TiTaCSn (P3m1)

TiTaCSn was derived from GeSiCSn (P3m1; itself made from SiC by substitution) by replacing Si by Ta, then replacing Ge by Ti.

How was it computed?
We optimised the atoms and lattice with plane-wave PBEsol in GPAW, keeping the symmetry. For comparison we relaxed it with the machine-learned potential SevenNet-l3i5.

Computing times, on virtual CPUs of a shared server
Method | k-points | One run
PBEsol (GPAW) | 12×12×2 | 2.9 min on 2 CPUs
SevenNet-l3i5 | n/a | under 1 s on 1 CPU
One run is the wall time to compute the 8-atom cell from scratch, at fixed geometry with those k-points, plus any analysis of its bands, orbitals and charges, which differs between methods.

A machine-learned potential finds that this structure, once disturbed, distorts and gains at least 390 meV per atom. The density of states is a broadened average over interpolated bands, and can be 20% or more from the value at the Fermi level itself. The formation energy's elemental references include diamond-cubic C.

What does the calculation predict?
Method | Formation energy (eV/atom) | Volume per atom (Å³) | Density of states at E_F (states/eV per atom)
PBEsol | 0.603 | 17.93 | 0.80
SevenNet-l3i5 | 0.480 | 18.45 | n/a

It has no band gap in PBEsol, and the states at the Fermi level are mainly Ti d and Ta d.

What is known of its stability?
At 0 K, SevenNet-l3i5 finds it unstable, with imaginary vibration at the zone centre (down to 69i cm⁻¹). In PBEsol it is unstable against its elements.

Where are the atoms?
The crystal is trigonal (P3m1). Its primitive cell in extended XYZ format, in Å:
8
Lattice="3.2242 0 0 -1.6121 2.7922 0 0 0 15.9369" pbc="T T T"
C 1.612 0.931 3.688
C 0 1.861 0.569
Ta 0 0 15.589
Ta 1.612 0.931 5.724
Ti 0 0 12.957
Ti 0 1.861 7.86
Sn 0 1.861 10.671
Sn 0 1.861 2.737